Crystal record: RhAg2Cu3 (P3m1)

RhAg2Cu3 was built from RuAg2Cu3 (P3m1; itself made from Cu by substitution) by replacing Ru by Rh.

We optimised the atoms and lattice with plane-wave r2SCAN in VASP, keeping the symmetry. For comparison we relaxed it with PBEsol (VASP) and the machine-learned potential MACE-MPA-0.

Computing times, on virtual CPUs of a shared Intel Xeon server
Method | k-points | One run
r2SCAN (VASP) | 15×15×3 | not given
r2SCAN (GPAW) | 15×15×3 | 96 s on 8 CPUs
PBEsol (VASP) | 15×15×3 | not given
MS-PBEl (VASP) | 15×15×3 | not given
TPSS (VASP) | 15×15×3 | not given
MACE-MPA-0 | n/a | under 1 s on 1 CPU
PBEsol+DMFT (w2dynamics) | 22×22×4 | not given
One run is the wall time to compute the 6-atom cell from scratch, at fixed geometry with those k-points, plus any analysis of its bands, orbitals and charges, which differs between methods. DMFT's k-points and times are for primitive cells, which can have fewer atoms, and one run covers its bands and all the iterations of its loop.

The density of states is a broadened average over interpolated bands, and can be 20% or more from the value at the Fermi level itself.

Formation energy (eV/atom): r2SCAN gives 0.149, PBEsol gives 0.142, MACE-MPA-0 gives 0.139
Volume per atom (Å³): r2SCAN gives 13.97, PBEsol gives 13.65, MACE-MPA-0 gives 14.60
Bulk modulus (GPa): MACE-MPA-0 gives 119
Density of states at E_F (states/eV per atom): r2SCAN gives 0.60, PBEsol gives 0.63

It has no band gap in r2SCAN. Dynamical mean-field theory (PBEsol+DMFT in w2dynamics; U = 4.5 eV and J = 0.67 eV on Rh d) describes the paramagnet at 600 K. Such results depend on U and J. The paramagnet is a Fermi liquid. It has a mass enhancement of 1.2 and no large unscreened d moment.

At 0 K, MACE-MPA-0 finds no imaginary vibration in a supercell of 24 atoms. In r2SCAN it is unstable against its elements.

data_RhAg2Cu3
_symmetry_space_group_name_H-M 'P3m1'
_symmetry_Int_Tables_number 156
_cell_length_a 2.71
_cell_length_b 2.71
_cell_length_c 13.177
_cell_angle_alpha 90
_cell_angle_beta 90
_cell_angle_gamma 120
loop_
_atom_site_label
_atom_site_fract_x
_atom_site_fract_y
_atom_site_fract_z
Cu1 0 0 0.4159
Cu2 0 0 0.7573
Cu3 0.3333 0.6667 0.9063
Rh1 0.3333 0.6667 0.2584
Ag1 0 0 0.0762
Ag2 0.3333 0.6667 0.5859